Crystal record: La3Ag2NiGa2Sn (Amm2)

This crystal was modelled from La3Rh2NiSn3 (P-62m) by replacing Rh by Ag, then replacing 66.7% of the Sn by Ga in an ordered pattern.

How was it computed?
Structure relaxed by r2SCAN in a DFT program. Relaxed separately: the hybrid HSE06, PBEsol and the machine-learned potential SevenNet-l3i5.

Computing times, on virtual CPUs of a shared Intel Xeon server
Method | k-points | One run
r2SCAN | 5×5×8 | 3 min on 2 CPUs
PBEsol | 5×5×8 | 2.2 min on 2 CPUs
r2SCAN (second run) | 5×5×8 | 1.9 min on 2 CPUs
HSE06 | 5×5×8 | 4.3 min on 8 CPUs
SevenNet-l3i5 | n/a | under 1 s on 1 CPU
One run is the wall time to compute the 9-atom cell from scratch, at fixed geometry with those k-points, plus any analysis of its bands, orbitals and charges, which differs between methods.

The properties listed below are for a state with no moment on Ni. HSE06 tends to make a metal's bands too wide and its moments too large, so a GGA is often nearer to measurement. The density of states is a broadened average over interpolated bands, and can be 20% or more from the value at the Fermi level itself.

Where are the atoms?
Orthorhombic, Amm2 (No. 38), with a = 4.216 Å, b = 12.961 Å, c = 7.646 Å
Ni 2a (0, 0, 0.013)
Ag 4e (1/2, 0.1689, 0.500)
Sn 2b (1/2, 0, 0.776)
Ga 4e (1/2, 0.1103, 0.113)
La 2a (0, 0, 0.387), 4d (0, 0.2971, 0.300)

What does the calculation predict?
Property | r2SCAN | HSE06 | PBEsol | SevenNet-l3i5
Formation energy (eV/atom) | −0.526 | −0.546 | −0.518 | −0.508
Volume per atom (Å³) | 23.21 | 23.34 | 22.29 | 24.06
Bulk modulus (GPa) | n/a | n/a | n/a | 53
Density of states within 0.4 eV of E_F (states/eV per atom) | 0.61 | 0.51 | 0.67 | n/a

It has no band gap in r2SCAN. It has none in HSE06 either.

What is known of its stability?
At 0 K, SevenNet-l3i5 finds no imaginary vibration in a supercell of 18 atoms.